Relaxed structures: Sc2Ga3AlN6

In Sc2Ga3AlN6, one N atom in 18 (next to 2 Al, 1 Ga and 3 Sc) was replaced by C or P. All runs used one cell of 36 atoms, in which the atoms and the lattice relaxed.

Sc2Ga3AlN6 (C2/m), relaxed in r2SCAN:
{"group": "C2/m", "cell": {"a": 10.042, "b": 3.053, "c": 8.539, "beta": 114.93}, "sites": [["Al", "2b", 0, 0.5, 0], ["Ga", "2d", 0, 0.5, 0.5], ["Ga", "4i", 0.1609, 0, 0.3323], ["N", "4i", 0.0047, 0.5, 0.2472], ["N", "4i", 0.1568, 0, 0.0827], ["N", "4i", 0.1621, 0, 0.5712], ["Sc", "4i", 0.1671, 0, 0.8274]]}

C substituting for N (next to 2 Al, 1 Ga and 3 Sc) in Sc2Ga3AlN6 (C2/m), 1 in 18, relaxed in r2SCAN:
36
Lattice="5.0336 -4.6081 0.0353 -5.0336 -4.6081 -0.0353 3.6061 0 -7.7147" pbc="T T T"
Al 3.604 -7.655 -7.705
Al 3.604 -1.561 -7.705
N 4.879 -6.146 -7.057
N -0.124 -4.608 -7.082
N 4.879 -3.07 -7.057
Sc 1.303 -6.141 -6.391
Sc 6.335 -4.608 -6.365
Sc 1.303 -3.075 -6.391
N 2.756 -7.676 -5.794
N 2.758 -4.608 -5.808
N 2.756 -1.54 -5.794
Ga -1.008 -4.608 -5.177
Ga 4.024 -6.142 -5.14
Ga 4.024 -3.074 -5.14
N 0.425 -6.141 -4.416
N 5.45 -4.608 -4.364
N 0.425 -3.075 -4.416
Ga 1.806 -7.68 -3.859
Ga 1.801 -4.608 -3.858
Ga 1.806 -1.536 -3.859
N 3.164 -6.166 -3.321
N -1.857 -4.608 -3.335
N 3.164 -3.051 -3.321
Ga -0.417 -6.139 -2.574
Ga -0.417 -3.077 -2.574
Ga 4.605 -4.608 -2.524
N 0.858 -7.672 -1.912
N 0.846 -4.608 -1.913
N 0.858 -1.544 -1.912
Sc -2.728 -4.608 -1.352
Sc 2.313 -6.15 -1.332
Sc 2.313 -3.066 -1.332
N -1.278 -6.121 -0.653
N -1.278 -3.095 -0.653
C 3.767 -4.608 -0.63
Al -0.001 -4.608 -0.005

C substituting for N (next to 2 Al, 1 Ga and 3 Sc) in Sc2Ga3AlN6 (C2/m), 1 in 18, relaxed in PBEsol:
36
Lattice="5.0174 -4.5997 0.0336 -5.0174 -4.5997 -0.0336 3.597 0 -7.704" pbc="T T T"
Al 3.596 -7.644 -7.695
Al 3.596 -1.556 -7.695
N 4.875 -6.135 -7.052
N -0.113 -4.6 -7.077
N 4.875 -3.064 -7.052
Sc 1.302 -6.13 -6.383
Sc 6.318 -4.6 -6.359
Sc 1.302 -3.069 -6.383
N 2.746 -7.663 -5.792
N 2.749 -4.6 -5.806
N 2.746 -1.537 -5.792
Ga -1 -4.6 -5.172
Ga 4.018 -6.131 -5.136
Ga 4.018 -3.068 -5.136
N 0.423 -6.13 -4.411
N 5.432 -4.6 -4.359
N 0.423 -3.069 -4.411
Ga 1.8 -7.667 -3.853
Ga 1.798 -4.6 -3.852
Ga 1.8 -1.532 -3.853
N 3.155 -6.154 -3.315
N -1.848 -4.6 -3.327
N 3.155 -3.045 -3.315
Ga -0.42 -6.128 -2.568
Ga -0.42 -3.071 -2.568
Ga 4.583 -4.6 -2.517
N 0.858 -7.659 -1.904
N 0.846 -4.6 -1.905
N 0.858 -1.541 -1.904
Sc 2.305 -6.139 -1.329
Sc -2.72 -4.6 -1.349
Sc 2.305 -3.06 -1.329
N -1.282 -6.112 -0.648
C 3.745 -4.6 -0.627
N -1.282 -3.088 -0.648
Al 0.001 -4.6 -0.004

C substituting for N (next to 2 Al, 1 Ga and 3 Sc) in Sc2Ga3AlN6 (C2/m), 1 in 18, relaxed in r2SCAN+SOC:
36
Lattice="5.0334 -4.6079 0.0353 -5.0334 -4.6079 -0.0353 3.606 0 -7.7144" pbc="T T T"
Al 3.604 -7.655 -7.704
Al 3.604 -1.561 -7.704
N 4.878 -6.146 -7.057
N -0.124 -4.608 -7.082
N 4.878 -3.07 -7.057
Sc 1.303 -6.141 -6.391
Sc 6.335 -4.608 -6.364
Sc 1.303 -3.075 -6.391
N 2.755 -7.676 -5.794
N 2.758 -4.608 -5.807
N 2.755 -1.54 -5.794
Ga -1.007 -4.608 -5.177
Ga 4.025 -6.143 -5.14
Ga 4.025 -3.073 -5.14
N 0.424 -6.141 -4.416
N 5.451 -4.608 -4.364
N 0.424 -3.075 -4.416
Ga 1.806 -7.68 -3.858
Ga 1.802 -4.608 -3.858
Ga 1.806 -1.536 -3.858
N 3.163 -6.165 -3.321
N -1.856 -4.608 -3.334
N 3.163 -3.051 -3.321
Ga -0.417 -6.138 -2.574
Ga -0.417 -3.078 -2.574
Ga 4.605 -4.608 -2.524
N 0.857 -7.672 -1.913
N 0.846 -4.608 -1.914
N 0.857 -1.544 -1.913
Sc -2.728 -4.608 -1.352
Sc 2.313 -6.15 -1.332
Sc 2.313 -3.066 -1.332
N -1.278 -6.121 -0.653
N -1.278 -3.095 -0.653
C 3.767 -4.608 -0.63
Al -0.001 -4.608 -0.005

P substituting for N (next to 2 Al, 1 Ga and 3 Sc) in Sc2Ga3AlN6 (C2/m), 1 in 18, relaxed in r2SCAN:
36
Lattice="5.087 -4.6537 0.0151 -5.087 -4.6537 -0.0151 3.6764 0 -7.86" pbc="T T T"
Al 3.671 -7.538 -7.705
Al 3.671 -1.77 -7.705
N 4.949 -6.192 -7.194
N -0.015 -4.654 -7.156
N 4.949 -3.115 -7.194
Sc 1.326 -6.181 -6.481
Sc 1.326 -3.127 -6.481
Sc 6.33 -4.654 -6.398
N 2.81 -7.741 -5.882
N 2.817 -4.654 -5.891
N 2.81 -1.566 -5.882
Ga -0.993 -4.654 -5.262
Ga 4.07 -6.197 -5.208
Ga 4.07 -3.111 -5.208
N 0.442 -6.2 -4.508
N 5.502 -4.654 -4.513
N 0.442 -3.107 -4.508
Ga 1.893 -7.725 -3.937
Ga 1.829 -4.654 -3.926
Ga 1.893 -1.583 -3.937
N 3.223 -6.234 -3.388
N -1.848 -4.654 -3.391
N 3.223 -3.074 -3.388
Ga 4.766 -4.654 -2.728
Ga -0.431 -6.197 -2.649
Ga -0.431 -3.111 -2.649
N 0.93 -7.751 -2.068
N 0.93 -1.556 -2.068
N 0.849 -4.654 -1.966
Sc 2.239 -6.275 -1.421
Sc 2.239 -3.032 -1.421
Sc -2.778 -4.654 -1.334
P 3.908 -4.654 -0.654
N -1.282 -6.162 -0.644
N -1.282 -3.145 -0.644
Al -0.035 -4.654 -0.022

P substituting for N (next to 2 Al, 1 Ga and 3 Sc) in Sc2Ga3AlN6 (C2/m), 1 in 18, relaxed in r2SCAN+SOC:
36
Lattice="5.0909 -4.6515 0.0095 -5.0909 -4.6515 -0.0095 3.6878 0 -7.8695" pbc="T T T"
Al 3.676 -7.532 -7.701
Al 3.676 -1.771 -7.701
N 4.96 -6.189 -7.207
N -0.01 -4.652 -7.161
N 4.96 -3.114 -7.207
Sc 1.331 -6.176 -6.486
Sc 1.331 -3.127 -6.486
Sc 6.343 -4.652 -6.411
N 2.817 -7.738 -5.887
N 2.825 -4.652 -5.898
N 2.817 -1.565 -5.887
Ga -0.982 -4.652 -5.256
Ga 4.08 -6.19 -5.212
Ga 4.08 -3.113 -5.212
N 0.449 -6.195 -4.511
N 5.506 -4.652 -4.531
N 0.449 -3.108 -4.511
Ga 1.903 -7.721 -3.942
Ga 1.838 -4.652 -3.931
Ga 1.903 -1.582 -3.942
N 3.229 -6.23 -3.392
N -1.845 -4.652 -3.39
N 3.229 -3.073 -3.392
Ga -0.427 -6.195 -2.651
Ga 4.776 -4.652 -2.74
Ga -0.427 -3.108 -2.651
N 0.936 -7.747 -2.085
N 0.936 -1.556 -2.085
N 0.853 -4.652 -1.972
Sc 2.24 -6.273 -1.423
Sc 2.24 -3.03 -1.423
Sc -2.78 -4.652 -1.333
P 3.916 -4.652 -0.66
N -1.285 -6.16 -0.64
N -1.285 -3.143 -0.64
Al -0.036 -4.652 -0.025
